Relaxed structures: Ba3ScFe2O9

One point defect at a time was put into Ba3ScFe2O9: Fe vacancy; Ba vacancy (site 2 of 2). The perfect cell has 30 atoms. Its lattice was held, and the atoms relaxed.

Ba3ScFe2O9 (P-3m1), spin-polarized, relaxed in PBEsol:
{"group": "P-3m1", "cell": {"a": 5.553, "c": 6.821}, "sites": [["Ba", "1a", 0, 0, 0], ["Ba", "2d", "1/3", "2/3", 0.6743], ["Fe", "2d", "1/3", "2/3", 0.166], ["O", "3e", 0, 0.5, 0], ["O", "6i", 0.1761, 0.3523, 0.3208], ["Sc", "1b", 0, 0, 0.5]]}

Ba3ScFe2O9 (P-3m1), spin-polarized, relaxed in r2SCAN+rVV10:
{"group": "P-3m1", "cell": {"a": 5.614, "c": 6.878}, "sites": [["Ba", "1a", 0, 0, 0], ["Ba", "2d", "1/3", "2/3", 0.6729], ["Fe", "2d", "1/3", "2/3", 0.1678], ["O", "3e", 0, 0.5, 0], ["O", "6i", 0.175, 0.35, 0.3217], ["Sc", "1b", 0, 0, 0.5]]}

A neutral Fe vacancy in Ba3ScFe2O9 (P-3m1), 30-atom cell, spin-polarized, relaxed in r2SCAN:
29
Lattice="5.6332 0 0 -2.8166 4.8785 0 0 0 13.805" pbc="T T T"
Fe 2.817 1.626 1.071
O 1.526 0.881 2.077
O 4.108 0.881 2.077
O 2.817 3.117 2.077
Ba 0 3.252 2.29
Sc 0 0 3.193
O 0 1.494 4.542
O -1.523 4.132 4.542
O 1.523 4.132 4.542
Ba 2.817 1.626 4.769
Ba 0 0 6.861
O 2.817 0.18 7.135
O 1.564 2.349 7.135
O 4.069 2.349 7.135
Fe 2.817 1.626 8.118
Ba 0 3.252 9.111
O 1.468 0.848 9.267
O 4.165 0.848 9.267
O 2.817 3.183 9.267
Sc 0 0 10.294
Ba 2.817 1.626 11.529
O 0 1.753 11.641
O -1.298 4.002 11.641
O 1.298 4.002 11.641
Fe 0 3.252 12.616
Ba 0 0 13.731
O -1.404 2.442 13.786
O 1.404 2.442 13.786
O 0 4.874 13.786

A neutral Fe vacancy in Ba3ScFe2O9 (P-3m1), 30-atom cell, spin-polarized, relaxed in PBEsol:
29
Lattice="5.5528 0 0 -2.7764 4.8089 0 0 0 13.6419" pbc="T T T"
Fe 2.776 1.603 1.083
O 1.493 0.862 2.073
O 4.06 0.862 2.073
O 2.776 3.085 2.073
Ba 0 3.206 2.291
Sc 0 0 3.256
O 0 1.56 4.495
O -1.426 4.029 4.495
O 1.426 4.029 4.495
Ba 2.776 1.603 4.708
Ba 0 0 6.734
O 2.776 0.153 7.018
O 1.521 2.328 7.018
O 4.032 2.328 7.018
Fe 2.776 1.603 8.003
Ba 0 3.206 8.994
O 1.45 0.837 9.135
O 4.103 0.837 9.135
O 2.776 3.135 9.135
Sc 0 0 10.191
Ba 2.776 1.603 11.396
O 0 1.714 11.492
O -1.292 3.952 11.492
O 1.292 3.952 11.492
Fe 0 3.206 12.487
Ba 0 0 13.591
O -1.38 2.409 13.617
O 1.38 2.409 13.617
O 0 4.799 13.617

A neutral Fe vacancy in Ba3ScFe2O9 (P-3m1), 30-atom cell, spin-polarized, relaxed in r2SCAN+rVV10:
29
Lattice="5.6135 0 0 -2.8068 4.8615 0 0 0 13.7567" pbc="T T T"
Fe 2.807 1.62 1.068
O 1.519 0.877 2.075
O 4.094 0.877 2.075
O 2.807 3.107 2.075
Ba 0 3.241 2.291
Sc 0 0 3.194
O 0 1.502 4.532
O -1.506 4.111 4.532
O 1.506 4.111 4.532
Ba 2.807 1.62 4.747
Ba 0 0 6.838
O 2.807 0.174 7.099
O 1.554 2.344 7.099
O 4.059 2.344 7.099
Fe 2.807 1.62 8.085
Ba 0 3.241 9.08
O 1.464 0.845 9.228
O 4.149 0.845 9.228
O 2.807 3.171 9.228
Sc 0 0 10.262
Ba 2.807 1.62 11.486
O 0 1.745 11.598
O -1.296 3.989 11.598
O 1.296 3.989 11.598
Fe 0 3.241 12.575
Ba 0 0 13.686
O -1.398 2.434 13.738
O 1.398 2.434 13.738
O 0 4.855 13.738

A neutral Ba vacancy (site 2 of 2) in Ba3ScFe2O9 (P-3m1), 30-atom cell, spin-polarized, relaxed in r2SCAN:
29
Lattice="5.6332 0 0 -2.8166 4.8785 0 0 0 13.805" pbc="T T T"
Ba 0 0 0.036
Fe 2.817 1.626 1.341
O 1.515 0.874 2.198
O 4.119 0.874 2.198
O 2.817 3.13 2.198
Sc 0 0 3.42
Ba 2.817 1.626 4.646
O 0 1.704 4.724
O -1.341 4.027 4.724
O 1.341 4.027 4.724
Fe 0 3.252 5.677
Ba 0 0 6.92
O -1.406 2.441 6.883
O 1.406 2.441 6.883
O 0 4.876 6.883
Fe 2.817 1.626 8.073
O 1.51 0.872 9.074
O 4.123 0.872 9.074
O 2.817 3.135 9.074
Ba 0 3.252 9.181
Sc 0 0 10.491
Ba 2.817 1.626 11.573
O 0 1.707 11.568
O -1.338 4.025 11.568
O 1.338 4.025 11.568
Fe 0 3.252 12.798
O -1.376 2.458 13.712
O 1.377 2.458 13.712
O 0 4.842 13.712

A neutral Ba vacancy (site 2 of 2) in Ba3ScFe2O9 (P-3m1), 30-atom cell, spin-polarized, relaxed in PBEsol:
29
Lattice="5.5528 0 0 -2.7764 4.8089 0 0 0 13.6419" pbc="T T T"
Ba 0 0 0.029
Fe 2.776 1.603 1.262
O 1.484 0.857 2.167
O 4.069 0.857 2.167
O 2.776 3.095 2.167
Sc 0 0 3.318
Ba 2.776 1.603 4.557
O 0 1.679 4.673
O -1.323 3.97 4.673
O 1.323 3.97 4.673
Fe 0 3.206 5.598
Ba 0 0 6.843
O 2.776 0.013 6.822
O 1.399 2.398 6.822
O 4.153 2.398 6.822
Fe 2.776 1.603 7.954
O 1.474 0.851 8.991
O 4.078 0.851 8.991
O 2.776 3.106 8.991
Ba 0 3.206 9.072
Sc 0 0 10.322
Ba 2.776 1.603 11.427
O 0 1.691 11.454
O -1.312 3.964 11.454
O 1.312 3.964 11.454
Fe 0 3.206 12.637
O -1.386 2.406 13.569
O 1.386 2.406 13.569
O 0 4.806 13.569

A neutral Ba vacancy (site 2 of 2) in Ba3ScFe2O9 (P-3m1), 30-atom cell, spin-polarized, relaxed in r2SCAN+rVV10:
29
Lattice="5.6135 0 0 -2.8068 4.8615 0 0 0 13.7567" pbc="T T T"
Ba 0 0 0.031
Fe 2.807 1.62 1.308
O 1.508 0.87 2.189
O 4.106 0.87 2.189
O 2.807 3.121 2.189
Sc 0 0 3.373
Ba 2.807 1.62 4.614
O 0 1.7 4.709
O -1.334 4.011 4.709
O 1.334 4.011 4.709
Fe 0 3.241 5.647
Ba 0 0 6.899
O 2.807 0.006 6.869
O 1.409 2.428 6.869
O 4.205 2.428 6.869
Fe 2.807 1.62 8.034
O 1.5 0.866 9.053
O 4.114 0.866 9.053
O 2.807 3.13 9.053
Ba 0 3.241 9.149
Sc 0 0 10.436
Ba 2.807 1.62 11.526
O 0 1.705 11.538
O -1.33 4.009 11.538
O 1.33 4.009 11.538
Fe 0 3.241 12.751
O -1.383 2.443 13.674
O 1.383 2.443 13.674
O 0 4.838 13.674
